Relaxed structures: Ni3Cu3Sn2

In Ni3Cu3Sn2, every Cu atom was replaced by Ag or Au. Each began in the structure of Ni3Cu3Sn2, and the atoms and the lattice relaxed within its symmetry.

Ni3Au3Sn2 (Amm2), unstable to distortion according to a learned potential, relaxed in PBEsol (VASP):
{"group": "Amm2", "cell": {"a": 4.479, "b": 5.754, "c": 9.646}, "sites": [["Au", "2a", 0, 0, 0.8415], ["Au", "4e", 0.5, 0.2497, 0.926], ["Ni", "2b", 0.5, 0, 0.1623], ["Ni", "4d", 0, 0.2401, 0.5861], ["Sn", "2a", 0, 0, 0.308], ["Sn", "2b", 0.5, 0, 0.664]]}

Ni3Au3Sn2 (Amm2), held on the lattice of Ni3Cu3Sn2, relaxed in PBEsol (VASP):
{"group": "Amm2", "cell": {"a": 4.246, "b": 5.354, "c": 9.192}, "sites": [["Au", "2a", 0, 0, 0.8364], ["Au", "4e", 0.5, 0.2491, 0.4261], ["Ni", "2b", 0.5, 0, 0.165], ["Ni", "4d", 0, 0.247, 0.5845], ["Sn", "2a", 0, 0, 0.312], ["Sn", "2b", 0.5, 0, 0.6653]]}
